Relaxed structures: Mg3Sc4Hf

Films of Mg3Sc4Hf with (110) faces were cut to different thicknesses. Each has the bulk's composition, and bare surfaces. The in-plane lattice was held at the bulk's, and all atoms relaxed.

The (110) surface of Mg3Sc4Hf (P4/mmm), 4.5 Å film, relaxed in r2SCAN:
16
Lattice="17.6091 0 0 0 4.6119 0 0 0 15.2705" pbc="T T F"
Sc 6.738 2.306 6.515
Sc 10.871 2.306 6.515
Mg 0 0 6.628
Mg 4.498 0 6.597
Mg 13.111 0 6.597
Sc 2.271 2.306 6.6
Sc 15.338 2.306 6.6
Hf 8.805 0 6.727
Hf 8.805 2.306 8.543
Mg 0 2.306 8.642
Sc 2.271 0 8.67
Sc 15.338 0 8.67
Mg 4.498 2.306 8.673
Mg 13.111 2.306 8.673
Sc 6.738 0 8.756
Sc 10.871 0 8.756

The (110) surface of Mg3Sc4Hf (P4/mmm), 4.5 Å film, relaxed in PBEsol:
16
Lattice="17.6001 0 0 0 4.5412 0 0 0 15.2705" pbc="T T F"
Sc 6.757 2.271 6.52
Sc 10.844 2.271 6.52
Mg 0 0 6.619
Mg 4.501 0 6.6
Mg 13.099 0 6.6
Sc 2.262 2.271 6.61
Sc 15.338 2.271 6.61
Hf 8.8 0 6.733
Hf 8.8 2.271 8.538
Sc 2.262 0 8.661
Sc 15.338 0 8.661
Mg 0 2.271 8.652
Mg 4.501 2.271 8.671
Mg 13.099 2.271 8.671
Sc 6.757 0 8.75
Sc 10.844 0 8.75

The (110) surface of Mg3Sc4Hf (P4/mmm), 6.8 Å film, relaxed in r2SCAN:
24
Lattice="17.6091 0 0 0 4.6119 0 0 0 17.541" pbc="T T F"
Mg 4.463 0 6.534
Mg 13.146 0 6.534
Sc 6.748 2.306 6.49
Sc 10.861 2.306 6.49
Mg 0 0 6.612
Sc 2.238 2.306 6.638
Sc 15.371 2.306 6.638
Hf 8.805 0 6.749
Sc 2.29 0 8.77
Sc 6.711 0 8.77
Sc 10.898 0 8.77
Sc 15.319 0 8.77
Mg 0 2.306 8.77
Mg 4.494 2.306 8.77
Hf 8.805 2.306 8.77
Mg 13.115 2.306 8.77
Hf 8.805 0 10.792
Mg 0 0 10.929
Sc 2.238 2.306 10.903
Sc 15.371 2.306 10.903
Mg 4.463 0 11.007
Mg 13.146 0 11.007
Sc 6.748 2.306 11.051
Sc 10.861 2.306 11.051

The (110) surface of Mg3Sc4Hf (P4/mmm), 6.8 Å film, relaxed in PBEsol:
24
Lattice="17.6001 0 0 0 4.5412 0 0 0 17.541" pbc="T T F"
Mg 4.448 0 6.536
Mg 13.152 0 6.536
Sc 6.75 2.271 6.53
Sc 10.85 2.271 6.53
Mg 0 0 6.605
Sc 2.227 2.271 6.655
Sc 15.373 2.271 6.655
Hf 8.8 0 6.79
Sc 2.276 0 8.77
Sc 6.694 0 8.77
Sc 10.906 0 8.77
Sc 15.324 0 8.77
Mg 0 2.271 8.77
Mg 4.478 2.271 8.77
Hf 8.8 2.271 8.77
Mg 13.122 2.271 8.77
Hf 8.8 0 10.751
Mg 0 0 10.936
Sc 2.227 2.271 10.886
Sc 15.373 2.271 10.886
Mg 4.448 0 11.005
Mg 13.152 0 11.005
Sc 6.75 2.271 11.011
Sc 10.85 2.271 11.011

The (110) surface of Mg3Sc4Hf (P4/mmm), 9.1 Å film, relaxed in r2SCAN:
32
Lattice="17.6091 0 0 0 4.6119 0 0 0 19.8115" pbc="T T F"
Mg 4.425 0 6.51
Mg 13.184 0 6.51
Sc 6.687 2.306 6.481
Sc 10.922 2.306 6.481
Mg 0 0 6.598
Sc 2.21 2.306 6.555
Sc 15.4 2.306 6.555
Hf 8.805 0 6.692
Hf 8.805 2.306 8.632
Sc 6.686 0 8.72
Sc 10.923 0 8.72
Mg 4.439 2.306 8.735
Mg 13.17 2.306 8.735
Sc 2.257 0 8.761
Sc 15.352 0 8.761
Mg 0 2.306 8.764
Mg 0 0 11.047
Mg 4.439 0 11.076
Mg 13.17 0 11.076
Sc 2.257 2.306 11.05
Sc 6.686 2.306 11.091
Sc 10.923 2.306 11.091
Sc 15.352 2.306 11.05
Hf 8.805 0 11.179
Hf 8.805 2.306 13.119
Mg 0 2.306 13.213
Sc 2.21 0 13.256
Sc 6.687 0 13.33
Sc 10.922 0 13.33
Sc 15.4 0 13.256
Mg 4.425 2.306 13.301
Mg 13.184 2.306 13.301

The (110) surface of Mg3Sc4Hf (P4/mmm), 9.1 Å film, relaxed in PBEsol:
32
Lattice="17.6001 0 0 0 4.5412 0 0 0 19.8115" pbc="T T F"
Mg 4.424 0 6.543
Mg 13.176 0 6.543
Sc 6.722 2.271 6.534
Sc 10.878 2.271 6.534
Mg 0 0 6.595
Sc 2.198 2.271 6.578
Sc 15.402 2.271 6.578
Hf 8.8 0 6.778
Sc 6.676 0 8.745
Sc 10.924 0 8.745
Mg 4.422 2.271 8.745
Hf 8.8 2.271 8.699
Mg 13.178 2.271 8.745
Sc 2.236 0 8.765
Sc 15.364 0 8.765
Mg 0 2.271 8.774
Mg 0 0 11.038
Sc 2.236 2.271 11.046
Sc 15.364 2.271 11.046
Mg 4.422 0 11.066
Hf 8.8 0 11.112
Mg 13.178 0 11.066
Sc 6.676 2.271 11.066
Sc 10.924 2.271 11.066
Hf 8.8 2.271 13.034
Sc 2.198 0 13.234
Sc 15.402 0 13.234
Mg 0 2.271 13.216
Sc 6.722 0 13.277
Sc 10.878 0 13.277
Mg 4.424 2.271 13.269
Mg 13.176 2.271 13.269

The (110) surface of Mg3Sc4Hf (P4/mmm), 11.4 Å film, relaxed in r2SCAN:
40
Lattice="17.6091 0 0 0 4.6119 0 0 0 22.082" pbc="T T F"
Mg 0 0 6.536
Mg 4.425 0 6.481
Mg 13.184 0 6.481
Sc 2.18 2.306 6.509
Sc 6.706 2.306 6.497
Sc 10.904 2.306 6.497
Sc 15.429 2.306 6.509
Hf 8.805 0 6.733
Sc 2.234 0 8.723
Sc 6.676 0 8.745
Sc 10.933 0 8.745
Sc 15.375 0 8.723
Mg 0 2.306 8.746
Mg 4.404 2.306 8.709
Hf 8.805 2.306 8.704
Mg 13.206 2.306 8.709
Mg 0 0 11.041
Mg 4.392 0 11.041
Hf 8.805 0 11.041
Mg 13.217 0 11.041
Sc 2.211 2.306 11.041
Sc 6.638 2.306 11.041
Sc 10.971 2.306 11.041
Sc 15.398 2.306 11.041
Sc 6.676 0 13.337
Sc 10.933 0 13.337
Mg 0 2.306 13.336
Sc 2.234 0 13.359
Sc 15.375 0 13.359
Mg 4.404 2.306 13.373
Hf 8.805 2.306 13.378
Mg 13.206 2.306 13.373
Hf 8.805 0 15.349
Mg 0 0 15.546
Mg 4.425 0 15.601
Mg 13.184 0 15.601
Sc 2.18 2.306 15.573
Sc 6.706 2.306 15.585
Sc 10.904 2.306 15.585
Sc 15.429 2.306 15.573

The (110) surface of Mg3Sc4Hf (P4/mmm), 11.4 Å film, relaxed in PBEsol:
40
Lattice="17.6001 0 0 0 4.5412 0 0 0 22.082" pbc="T T F"
Mg 4.428 0 6.525
Mg 13.172 0 6.525
Mg 0 0 6.563
Sc 2.184 2.271 6.56
Sc 6.731 2.271 6.564
Sc 10.869 2.271 6.564
Sc 15.416 2.271 6.56
Hf 8.8 0 6.812
Sc 2.225 0 8.736
Sc 15.375 0 8.736
Mg 4.401 2.271 8.742
Mg 13.199 2.271 8.742
Sc 6.68 0 8.781
Sc 10.92 0 8.781
Mg 0 2.271 8.77
Hf 8.8 2.271 8.761
Mg 0 0 11.041
Mg 4.379 0 11.041
Hf 8.8 0 11.041
Mg 13.221 0 11.041
Sc 2.201 2.271 11.041
Sc 6.653 2.271 11.041
Sc 10.947 2.271 11.041
Sc 15.4 2.271 11.041
Sc 2.225 0 13.346
Sc 6.68 0 13.3
Sc 10.92 0 13.3
Sc 15.375 0 13.346
Mg 0 2.271 13.312
Mg 4.401 2.271 13.34
Hf 8.8 2.271 13.321
Mg 13.199 2.271 13.34
Hf 8.8 0 15.27
Mg 0 0 15.519
Sc 2.184 2.271 15.522
Sc 6.731 2.271 15.518
Sc 10.869 2.271 15.518
Sc 15.416 2.271 15.522
Mg 4.428 0 15.557
Mg 13.172 0 15.557
